Relaxed structures: LaIrGe2

The outermost plane of Ir on both faces of a (001) film of LaIrGe2 was replaced by Ni, Cu or Pt. The film has 16 atoms in its cell. They relaxed, at the in-plane lattice that an earlier step gave it.

A (001) film of LaIrGe2, about 9 Å thick, relaxed in PBEsol:
16
Lattice="8.8444 -0.0001 0 -1.0671 4.2117 0 0 0 19.5587" pbc="T T F"
Ge 3.724 3.185 6.408
Ge 7.731 1.959 6.524
Ir 5.393 1.366 6.58
La 1.845 0.467 6.717
Ir 2.454 2.863 8.615
Ge 4.209 1.066 8.727
Ge 0.089 2.263 8.701
La 5.961 3.751 8.663
Ge 3.569 3.145 10.832
La 1.817 0.46 10.895
Ir 5.324 1.349 10.943
Ge 7.689 1.948 10.857
La 5.932 3.744 12.842
Ge 0.046 2.253 13.034
Ir 2.384 2.845 12.979
Ge 4.054 1.027 13.151

A (001) film of LaIrGe2, about 9 Å thick, with Ni for the outermost Ir, relaxed in PBEsol:
16
Lattice="8.8444 -0.0001 0 -1.0671 4.2117 0 0 0 19.7433" pbc="T T F"
Ge 3.763 3.194 6.531
Ge 7.609 1.928 6.683
La 1.879 0.476 6.789
Ni 5.33 1.351 6.758
Ir 2.449 2.862 8.711
Ge 4.215 1.068 8.806
Ge 0.074 2.26 8.768
La 5.972 3.754 8.814
La 1.806 0.458 10.929
Ge 3.563 3.144 10.937
Ir 5.328 1.35 11.032
Ge 7.703 1.952 10.975
Ni 2.447 2.861 12.985
La 5.898 3.735 12.954
Ge 0.168 2.284 13.06
Ge 4.014 1.017 13.212

A (001) film of LaIrGe2, about 9 Å thick, with Cu for the outermost Ir, relaxed in PBEsol:
16
Lattice="8.8444 -0.0001 0 -1.0671 4.2117 0 0 0 19.7433" pbc="T T F"
Ge 3.658 3.168 6.544
Ge 7.735 1.96 6.648
La 1.878 0.476 6.743
Cu 5.378 1.363 6.714
Ge 4.157 1.053 8.807
Ge 0.08 2.261 8.778
Ir 2.437 2.859 8.772
La 5.973 3.755 8.772
Ge 3.62 3.158 10.936
La 1.804 0.457 10.971
Ir 5.34 1.353 10.971
Ge 7.697 1.95 10.965
Cu 2.399 2.849 13.029
La 5.899 3.736 13
Ge 0.042 2.252 13.096
Ge 4.119 1.044 13.199

A (001) film of LaIrGe2, about 9 Å thick, with Pt for the outermost Ir, relaxed in PBEsol:
16
Lattice="8.8444 -0.0001 0 -1.0671 4.2117 0 0 0 19.7433" pbc="T T F"
Ge 3.643 3.164 6.467
Ge 7.764 1.967 6.629
Pt 5.385 1.364 6.666
La 1.86 0.471 6.771
Ir 2.457 2.864 8.722
Ge 4.165 1.055 8.835
Ge 0.095 2.265 8.796
La 5.982 3.757 8.761
Ge 7.682 1.946 10.947
Ge 3.612 3.156 10.908
La 1.796 0.455 10.982
Ir 5.32 1.348 11.021
La 5.917 3.74 12.972
Ge 0.013 2.244 13.115
Pt 2.392 2.847 13.077
Ge 4.134 1.047 13.276
